Crystal record: In3O4Br (P4/mmm)

In3O4Br was derived from Y3O4Cl (P4/mmm; itself made from GdBi2O4I by substitution) by replacing Y by In, then replacing Cl by Br.

Method
The geometry is from PBEsol (VASP, 520 eV cutoff) under symmetry constraints. Values from the machine-learned potential MACE-MPA-0 follow a separate relaxation.

Computing times, on virtual CPUs of a shared server
Method | k-points | One run
PBEsol (VASP) | 10×10×5 | 2.8 min on 1 CPU
MACE-MPA-0 | n/a | under 1 s on 1 CPU
One run is the wall time to compute the 8-atom cell from scratch, at fixed geometry with those k-points, plus any analysis of its bands, orbitals and charges, which differs between methods.

A machine-learned potential finds that this structure, once disturbed, distorts and gains at least 150 meV per atom. The density of states is a broadened average over interpolated bands, and can be 20% or more from the value at the Fermi level itself. The orbitals' densities at the program's own Fermi level add up to more than the PBEsol density of states. Two such values in three are over 10% too low, and some by half. The formation energy's elemental references include the Br2 molecule.

Structure
The crystal is tetragonal (P4/mmm). Its primitive cell in fractional coordinates:
a, b, c = 3.847, 3.847, 8.533 Å; α, β, γ = 90°, 90°, 90°
O 0.5 0 0.1539
O 0 0.5 0.1539
O 0 0.5 0.8461
O 0.5 0 0.8461
Br 0 0 0.5
In 0 0 0
In 0.5 0.5 0.751
In 0.5 0.5 0.249

Properties
Method | Formation energy (eV/atom) | Volume per atom (Å³) | Density of states at E_F (states/eV per atom)
PBEsol | −1.253 | 15.79 | 0.03
MACE-MPA-0 | −1.336 | 15.90 | n/a

It has no band gap in PBEsol, and the states at the Fermi level are mainly O p.

Stability
At 0 K, MACE-MPA-0 finds it unstable, with imaginary vibration at the zone centre (down to 75i cm⁻¹).